Relaxed structures: Ga3AsSb2

In Ga3AsSb2, every Sb atom was replaced by N or Bi. Each began in the structure of Ga3AsSb2, and the atoms and the lattice relaxed within its symmetry.

Ga3AsSb2 (I-4m2), relaxed in r2SCAN (our DFT code):
{"group": "I-4m2", "cell": {"a": 4.231, "c": 17.927}, "sites": [["As", "2c", 0, 0.5, 0.25], ["Ga", "2a", 0, 0, 0], ["Ga", "4e", 0, 0, 0.3259], ["Sb", "4f", 0, 0.5, 0.587]]}

Ga3AsSb2 (I-4m2), relaxed in BEEF-vdW (VASP):
{"group": "I-4m2", "cell": {"a": 4.318, "c": 18.298}, "sites": [["As", "2c", 0, 0.5, 0.25], ["Ga", "2a", 0, 0, 0], ["Ga", "4e", 0, 0, 0.326], ["Sb", "4f", 0, 0.5, 0.5869]]}

Ga3AsSb2 (I-4m2), relaxed in optB88-vdW (SIESTA):
{"group": "I-4m2", "cell": {"a": 4.317, "c": 18.272}, "sites": [["As", "2c", 0, 0.5, 0.25], ["Ga", "2a", 0, 0, 0], ["Ga", "4e", 0, 0, 0.3261], ["Sb", "4f", 0, 0.5, 0.5869]]}

Ga3AsN2 (I-4m2), relaxed in r2SCAN (our DFT code):
{"group": "I-4m2", "cell": {"a": 3.477, "c": 14.445}, "sites": [["As", "2c", 0, 0.5, 0.25], ["Ga", "2a", 0, 0, 0], ["Ga", "4e", 0, 0, 0.3588], ["N", "4f", 0, 0.5, 0.5688]]}

Ga3AsN2 (I-4m2), relaxed in BEEF-vdW (VASP):
{"group": "I-4m2", "cell": {"a": 3.52, "c": 14.865}, "sites": [["As", "2c", 0, 0.5, 0.25], ["Ga", "2a", 0, 0, 0], ["Ga", "4e", 0, 0, 0.3585], ["N", "4f", 0, 0.5, 0.5692]]}

Ga3AsN2 (I-4m2), relaxed in optB88-vdW (SIESTA):
{"group": "I-4m2", "cell": {"a": 3.532, "c": 14.846}, "sites": [["As", "2c", 0, 0.5, 0.25], ["Ga", "2a", 0, 0, 0], ["Ga", "4e", 0, 0, 0.3586], ["N", "4f", 0, 0.5, 0.5691]]}

Ga3AsBi2 (I-4m2), relaxed in r2SCAN (our DFT code):
{"group": "I-4m2", "cell": {"a": 4.326, "c": 18.416}, "sites": [["As", "2c", 0, 0.5, 0.25], ["Bi", "4f", 0, 0.5, 0.5885], ["Ga", "2a", 0, 0, 0], ["Ga", "4e", 0, 0, 0.3227]]}

Ga3AsBi2 (I-4m2), relaxed in PBEsol (our DFT code):
{"group": "I-4m2", "cell": {"a": 4.313, "c": 18.386}, "sites": [["As", "2c", 0, 0.5, 0.25], ["Bi", "4f", 0, 0.5, 0.5886], ["Ga", "2a", 0, 0, 0], ["Ga", "4e", 0, 0, 0.3223]]}

Ga3AsBi2 (I-4m2), relaxed in BEEF-vdW (VASP):
{"group": "I-4m2", "cell": {"a": 4.428, "c": 18.931}, "sites": [["As", "2c", 0, 0.5, 0.25], ["Bi", "4f", 0, 0.5, 0.5886], ["Ga", "2a", 0, 0, 0], ["Ga", "4e", 0, 0, 0.3224]]}

Ga3AsBi2 (I-4m2), relaxed in optB88-vdW (SIESTA):
{"group": "I-4m2", "cell": {"a": 4.415, "c": 18.844}, "sites": [["As", "2c", 0, 0.5, 0.25], ["Bi", "4f", 0, 0.5, 0.5885], ["Ga", "2a", 0, 0, 0], ["Ga", "4e", 0, 0, 0.3227]]}

Ga3AsBi2 (I-4m2), held on the lattice of Ga3AsSb2, relaxed in r2SCAN (our DFT code):
{"group": "I-4m2", "cell": {"a": 4.235, "c": 17.894}, "sites": [["As", "2c", 0, 0.5, 0.25], ["Bi", "4f", 0, 0.5, 0.5887], ["Ga", "2a", 0, 0, 0], ["Ga", "4e", 0, 0, 0.3223]]}

Ga3AsBi2 (I-4m2), held on the lattice of Ga3AsSb2, relaxed in PBEsol (our DFT code):
{"group": "I-4m2", "cell": {"a": 4.226, "c": 17.828}, "sites": [["As", "2c", 0, 0.5, 0.25], ["Bi", "4f", 0, 0.5, 0.5888], ["Ga", "2a", 0, 0, 0], ["Ga", "4e", 0, 0, 0.3219]]}

Ga3AsBi2 (I-4m2), held on the lattice of Ga3AsSb2, relaxed in BEEF-vdW (VASP):
{"group": "I-4m2", "cell": {"a": 4.324, "c": 18.259}, "sites": [["As", "2c", 0, 0.5, 0.25], ["Bi", "4f", 0, 0.5, 0.5888], ["Ga", "2a", 0, 0, 0], ["Ga", "4e", 0, 0, 0.3221]]}

Ga3AsBi2 (I-4m2), held on the lattice of Ga3AsSb2, relaxed in optB88-vdW (SIESTA):
{"group": "I-4m2", "cell": {"a": 4.323, "c": 18.233}, "sites": [["As", "2c", 0, 0.5, 0.25], ["Bi", "4f", 0, 0.5, 0.5887], ["Ga", "2a", 0, 0, 0], ["Ga", "4e", 0, 0, 0.3223]]}
